Computed properties of Pt3PdCo2Si6 (Pmm2)

This crystal was built from Pt3PdNi2Si6 (Pmm2; itself made from NiSi by substitution) by replacing Ni by Co.

We optimised the atoms and lattice with plane-wave r2SCAN, keeping the symmetry. For comparison we relaxed it with the hybrid HISS, PBEsol and the machine-learned potential PET-OMat-S.

Computing times, on virtual CPUs of a shared AMD EPYC server
Method | k-points | One run
r2SCAN | 10×3×7 | 2.3 min on 1 CPU
PBEsol | 10×3×7 | 76 s on 1 CPU
r2SCAN (second run) | 10×3×7 | 82 s on 1 CPU
HISS | 10×3×7 | 1.9 min on 6 CPUs
PET-OMat-S | n/a | under 1 s on 1 CPU
One run is the wall time to compute the 12-atom cell from scratch, at fixed geometry with those k-points, plus any analysis of its bands, orbitals and charges, which differs between methods.

The properties listed below are for a state with no moment on Co. HISS tends to make a metal's bands too wide and its moments too large, so a GGA is often nearer to measurement. HISS is a doubly range-separated hybrid on PBE, with exact exchange only at middle range. The density of states is a broadened average over interpolated bands, and can be 20% or more from the value at the Fermi level itself.

data_Pt3PdCo2Si6
_symmetry_space_group_name_H-M 'Pmm2'
_symmetry_Int_Tables_number 25
_cell_length_a 3.297
_cell_length_b 9.812
_cell_length_c 4.934
_cell_angle_alpha 90
_cell_angle_beta 90
_cell_angle_gamma 90
loop_
_atom_site_label
_atom_site_fract_x
_atom_site_fract_y
_atom_site_fract_z
Si1 0 0.3381 0.1457
Si2 0.5 0.1909 0.8325
Si3 0 0 0.1612
Si4 0.5 0.5 0.8375
Co1 0 0.3446 0.6855
Pd1 0 0 0.6761
Pt1 0.5 0.1748 0.3312
Pt2 0.5 0.5 0.3354

Property | r2SCAN | HISS | PBEsol | PET-OMat-S
Formation energy (eV/atom) | −0.469 | n/a | −0.609 | −0.516
Volume per atom (Å³) | 13.30 | 12.92 | 13.16 | 13.60
Bulk modulus (GPa) | 194 | n/a | 201 | 180
Density of states within 0.4 eV of E_F (states/eV per atom) | 0.27 | 0.15 | 0.30 | n/a
Shear modulus (GPa) | 83 | n/a | 79 | 66
Debye temperature from elasticity (K) | 401 | n/a | 393 | 362

It has no band gap in r2SCAN, and the states at the Fermi level are mainly Co d and Si p. It has none in HISS either.

At 0 K, PBEsol finds no imaginary vibration at the zone centre.